Computed properties of Cs2AgAsCl6 (Fm-3m)

Cs2AgAsCl6 was modelled from Cs2CuAsBr6 (Fm-3m; itself made from Cs2AgBiBr6 by substitution) by replacing Br by Cl, then replacing Cu by Ag.

How was it computed?
GPAW relaxed the cell in PBE, with GPAW's PBE PAW data sets, plane waves to 550 eV, Gaussian smearing of 0.02 eV. That geometry also served for the hybrid HSEsol (VASP) and r2SCAN (GPAW). A copy was also relaxed with the machine-learned potential PET-OMAD-S.

Computing times, on virtual CPUs of a shared server
Method | k-points | One run
PBE (GPAW) | 4×4×4 | 2.5 min on 2 CPUs
r2SCAN (GPAW) | 4×4×4 | 7 min on 2 CPUs
HSEsol (VASP) | 2×2×2 | not given
PET-OMAD-S | n/a | under 1 s on 1 CPU
One run is the wall time to compute the 10-atom cell from scratch, at fixed geometry with those k-points, plus any analysis of its bands, orbitals and charges, which differs between methods.

A machine-learned potential finds that this structure, once disturbed, distorts and gains at least 7 meV per atom.

Where are the atoms?
The crystal is cubic (Fm-3m). Its primitive cell in extended XYZ format, in Å:
10
Lattice="0 5.2811 5.2811 5.2811 0 5.2811 5.2811 5.2811 0" pbc="T T T"
Ag 5.281 5.281 5.281
As 0 0 0
Cl 2.534 5.281 5.281
Cl 5.281 5.281 2.534
Cl 8.028 5.281 5.281
Cl 5.281 2.534 5.281
Cl 5.281 8.028 5.281
Cl 5.281 5.281 8.028
Cs 7.922 7.922 7.922
Cs 2.641 2.641 2.641

Ag has 6 Cl at 2.75 Å; As has 6 Cl at 2.53 Å.

What does the calculation predict?
Property | Method and value
Band gap (eV) | PBE gives 1.27, HSEsol gives 2.14, r2SCAN gives 1.55
Formation energy (eV/atom) | PBE gives −1.254, PET-OMAD-S gives −1.260
Volume per atom (Å³) | PBE gives 29.46, PET-OMAD-S gives 27.30
Bulk modulus (GPa) | PET-OMAD-S gives 33
Highest TO phonon at Γ (cm⁻¹) | PBE gives 249, PET-OMAD-S gives 266

In PBE the gap is indirect; the valence edge is mainly Ag d and Cl p; the conduction edge is mainly As p and Ag s.

What is known of its stability?
At 0 K, PBE finds no imaginary vibration at the zone centre.